Li3Te4SbO12 (P1)

Li3Te4SbO12 was built from Li3Te4VO12 (P1) by replacing V by Sb.

Method
We optimised the atoms and lattice with plane-wave PBE in VASP. We then ran the hybrid HSE06 (VASP) on the result.

Computing times, on virtual CPUs of a shared server
Method | k-points | One run
PBE (VASP) | 4×4×3 | 4.4 min on 2 CPUs
HSE06 (VASP) | 2×2×2 | 5.3 min on 8 CPUs
One run is the wall time to compute the 20-atom cell from scratch, at fixed geometry with those k-points, plus any analysis of its bands, orbitals and charges, which differs between methods.

Spin-orbit coupling is left out of the properties listed below, though the crystal holds Te.

Structure
The crystal is triclinic (P1). Its primitive cell in POSCAR format:
Li3Te4SbO12
1.0
5.6852 -0.0407 -0.0586
-0.7136 6.5414 0.0162
-0.358 -0.8152 7.9617
Li O Sb Te
3 12 1 4
Direct
0.4447 0.0192 0.7918
0.0362 0.4023 0.7847
0.4816 0.0818 0.2185
0.3218 0.2495 0.4002
0.0964 0.0663 0.7638
0.3066 0.9103 0.0353
0.2091 0.6178 0.4001
0.868 0.6309 0.8816
0.3603 0.5086 0.73
0.7499 0.499 0.2266
0.1337 0.2886 0.0769
0.8962 0.2973 0.5434
0.6529 0.2383 0.9052
0.8273 0.065 0.2724
0.6066 0.9081 0.5924
0.0116 0.3516 0.3013
0.0073 0.9866 0.9858
0.4813 0.5199 0.5152
0.9119 0.9956 0.527
0.5967 0.5041 0.9774

Properties
Property | PBE | HSE06
Band gap (eV) | 2.42 | 3.64
Formation energy (eV/atom) | −1.341 | n/a
Volume per atom (Å³) | 14.79 | n/a
Harmonic-mean electron mass (m_e) | 1.083 | n/a

In PBE the gap is indirect; the valence edge is mainly O p; the conduction edge is mainly O p and Te p. In Quantum ESPRESSO, PBE gives a formation energy of −1.232 eV/atom. The machine-learned potential PET-OMAD-S+D3(BJ) has no result, as it relaxes the crystal to another structure.